Relaxed structures: NbSi2

The outermost plane of Nb on both faces of a (0001) film of NbSi2 was replaced by Ti, V or Mo. The film has 12 atoms in its cell. They relaxed, at the in-plane lattice that an earlier step gave it.

A (0001) film of NbSi2, about 9 Å thick, relaxed in PBEsol:
12
Lattice="4.7719 0 0 -2.3859 4.1326 0 0 0 19.5667" pbc="T T F"
Si 1.209 0.709 6.487
Nb -1.193 2.066 6.534
Si 1.177 3.424 6.487
Nb 2.386 0 8.734
Si -0.028 1.318 8.663
Si 2.414 2.814 8.663
Nb 1.193 2.066 10.833
Si 3.644 0.683 10.904
Si -1.258 3.449 10.904
Nb -1.193 2.066 13.033
Si 1.218 0.692 13.08
Si 1.168 3.44 13.08

A (0001) film of NbSi2, about 9 Å thick, with Ti for the outermost Nb, relaxed in PBEsol:
12
Lattice="4.7719 0 0 -2.3859 4.1326 0 0 0 19.6022" pbc="T T F"
Si 1.212 0.728 6.536
Ti -1.193 2.066 6.507
Si 1.174 3.404 6.536
Si -0.039 1.332 8.67
Si 2.425 2.801 8.67
Nb 2.386 0 8.754
Nb 1.193 2.066 10.849
Si 3.638 0.7 10.932
Si -1.252 3.433 10.932
Si 1.237 0.686 13.067
Ti -1.193 2.066 13.095
Si 1.149 3.447 13.067

A (0001) film of NbSi2, about 9 Å thick, with V for the outermost Nb, relaxed in PBEsol:
12
Lattice="4.7719 0 0 -2.3859 4.1326 0 0 0 19.6022" pbc="T T F"
Si 1.064 0.797 6.534
Si 1.322 3.336 6.534
V -1.193 2.066 6.738
Nb 2.386 0 8.677
Si -0.025 1.332 8.719
Si 2.411 2.8 8.719
Si 3.631 0.688 10.883
Nb 1.193 2.066 10.925
Si -1.245 3.445 10.883
V -1.193 2.066 12.865
Si 1.222 0.523 13.068
Si 1.164 3.61 13.068

A (0001) film of NbSi2, about 9 Å thick, with Mo for the outermost Nb, relaxed in PBEsol:
12
Lattice="4.7719 0 0 -2.3859 4.1326 0 0 0 19.6022" pbc="T T F"
Si 1.206 0.737 6.5
Si 1.18 3.396 6.5
Mo -1.193 2.066 6.692
Nb 2.386 0 8.744
Si -0.019 1.302 8.686
Si 2.405 2.83 8.686
Si 3.653 0.667 10.917
Nb 1.193 2.066 10.858
Si -1.268 3.465 10.917
Mo -1.193 2.066 12.911
Si 1.241 0.676 13.102
Si 1.145 3.456 13.102
